Li2MgTiSe4 (P2/m)

This crystal was built from Li2MgZrSe4 (P2/m) by replacing Zr by Ti.

Structure relaxed by r2SCAN in our DFT code. Relaxed separately: the hybrid HSE06 (VASP) and PBEsol (our DFT code).

Computing times, on virtual CPUs of a shared Intel Xeon server
Method | k-points | One run
r2SCAN (our DFT code) | 4×7×4 | 99 s on 1 CPU
PBEsol (our DFT code) | 4×7×4 | 72 s on 1 CPU
r2SCAN+rVV10 (VASP) | 4×7×4 | not given
SCAN0 (VASP) | 2×4×2 | not given
HSE06 (VASP) | 3×4×3 | not given
One run is the wall time to compute the 8-atom cell from scratch, at fixed geometry with those k-points, plus any analysis of its bands, orbitals and charges, which differs between methods. Semilocal runs correct the energies, forces and stresses of HSE06 (VASP) for a coarse k-mesh, and a single run's time leaves them out.

The HSE06 k-mesh is coarse, which can put its gap about 0.05 eV off.

data_Li2MgTiSe4
_symmetry_space_group_name_H-M 'P2/m'
_symmetry_Int_Tables_number 10
_cell_length_a 6.568
_cell_length_b 3.759
_cell_length_c 6.678
_cell_angle_alpha 90
_cell_angle_beta 108.63
_cell_angle_gamma 90
loop_
_atom_site_label
_atom_site_fract_x
_atom_site_fract_y
_atom_site_fract_z
Li1 0 0 0
Li2 0.5 0.5 0
Mg1 0 0.5 0.5
Se1 0.2585 0 0.7354
Se2 0.2674 0.5 0.2653
Ti1 0.5 0 0.5

Li has 6 Se at 2.68 to 2.81 Å; Mg has 6 Se at 2.68 to 2.70 Å; Ti has 6 Se at 2.57 to 2.61 Å.

Property | Method and value
Band gap (eV) | r2SCAN gives 0.19, HSE06 gives 0.69, PBEsol gives 0.00
Formation energy (eV/atom) | r2SCAN gives −1.369, HSE06 gives −1.329, PBEsol gives −1.190
Volume per atom (Å³) | r2SCAN gives 19.53, HSE06 gives 19.28, PBEsol gives 18.89
Bulk modulus (GPa) | PBEsol gives 49
Harmonic-mean electron mass (m_e) | HSE06 gives 0.450
Harmonic-mean hole mass (m_e) | HSE06 gives 0.35

The r2SCAN gap is so narrow that the bands may be crossed or inverted. SCAN0 typically makes a semiconductor's gap 0.7 eV too wide. The hybrid SCAN0 in the program VASP disagrees on the band gap, giving 1.63 eV.

At 0 K, r2SCAN finds it unstable, with imaginary vibration at the zone centre (down to 144i cm⁻¹).